Tetragonal Hf2ZrNbSe8 from first principles

This crystal was modelled from Hf2ZrTiO8 (P-4m2; itself made from ZrO2 by substitution) by replacing Ti by Nb, then replacing O by Se.

Quantum ESPRESSO relaxed the cell in PBEsol, with PseudoDojo 0.4.1 norm-conserving PBEsol pseudopotentials, cutoffs of 80 Ry for the orbitals and 320 Ry for the density, and Gaussian smearing of 0.1 eV. A copy was also relaxed with the machine-learned potential MACE-MPA-0.

Computing times, on virtual CPUs of a shared server
Method | k-points | One run
PBEsol (Quantum ESPRESSO) | 8×8×3 | 3.8 min on 16 CPUs
r2SCAN (VASP) | 8×8×3 | not given
MACE-MPA-0 | n/a | under 1 s on 1 CPU
One run is the wall time to compute the 12-atom cell from scratch, at fixed geometry with those k-points, plus any analysis of its bands, orbitals and charges, which differs between methods.

A machine-learned potential finds that this structure, once disturbed, distorts and gains at least 212 meV per atom.

The crystal is tetragonal, P-4m2 (No. 115), with a = 4.534 Å, c = 13.101 Å. Its sites are Se 2g (1/2, 0, 0.3509), 2g (1/2, 0, 0.0989), 2g (0, 1/2, 0.1404), 2g (0, 1/2, 0.3941); Nb 1a (0, 0, 0); Zr 1d (0, 0, 1/2); Hf 2f (1/2, 1/2, 0.2475).

Property | PBEsol | MACE-MPA-0
Formation energy (eV/atom) | −0.885 | −0.859
Volume per atom (Å³) | 22.45 | 23.47

It has no band gap in PBEsol, and the states at the Fermi level are mainly Nb d.

At 0 K, MACE-MPA-0 finds it unstable, with imaginary vibration at the zone centre (down to 34i cm⁻¹).